Crystal record: Sn2Ge2SSe3 (Cmmm)

The starting structure is that of GeSe (Fm-3m), with 1/4 of the Se replaced by S and 1/2 of the Ge replaced by Sn in one ordered arrangement.

We optimised the atoms and lattice with plane-wave r2SCAN in VASP, keeping the symmetry. For comparison we relaxed it with PBEsol (VASP) and the machine-learned potential PET-OMat-S.

Computing times, on virtual CPUs of a shared Intel Xeon server
Method | k-points | One run
r2SCAN (VASP) | 6×6×10 | not given
r2SCAN (GPAW) | 6×6×10 | 5 min on 8 CPUs
PBEsol (VASP) | 6×6×10 | not given
revTPSS (VASP) | 6×6×10 | not given
TASK (GPAW) | 6×6×10 | 6.7 min on 4 CPUs
HSE06 (VASP) | 3×3×5 | not given
HSE03 (VASP) | 3×3×5 | not given
PET-OMat-S | n/a | under 1 s on 1 CPU
One run is the wall time to compute the 8-atom cell from scratch, at fixed geometry with those k-points, plus any analysis of its bands, orbitals and charges, which differs between methods.

A machine-learned potential finds that this structure, once disturbed, distorts and gains at least 39 meV per atom. The formation energy's elemental references include the S8 molecule.

{"space_group": "Cmmm (No. 65)", "abc_angstrom": [8.157, 11.605, 4.077], "angles": [90, 90, 90], "sites": [["S", "2a", 0, 0, 0], ["Ge", "4i", 0, 0.2508, 0], ["Se", "2b", 0, 0.5, 0], ["Se", "4f", 0.25, 0.25, 0.5], ["Sn", "4h", 0.2405, 0, 0.5]]}

Sn has 2 S at 2.83 and 4 Se at 2.90 to 2.94 Å; Ge has 1 S at 2.91 and 5 Se at 2.88 to 2.89 Å.

Property | Method and value
Formation energy (eV/atom) | r2SCAN gives −0.236, PBEsol gives −0.311, PET-OMat-S gives −0.289
Volume per atom (Å³) | r2SCAN gives 24.12, PBEsol gives 23.36, PET-OMat-S gives 24.67
Bulk modulus (GPa) | PET-OMat-S gives 49

It has no band gap in r2SCAN.

At 0 K, PET-OMat-S finds it unstable, with imaginary vibration at the zone centre (down to 143i cm⁻¹).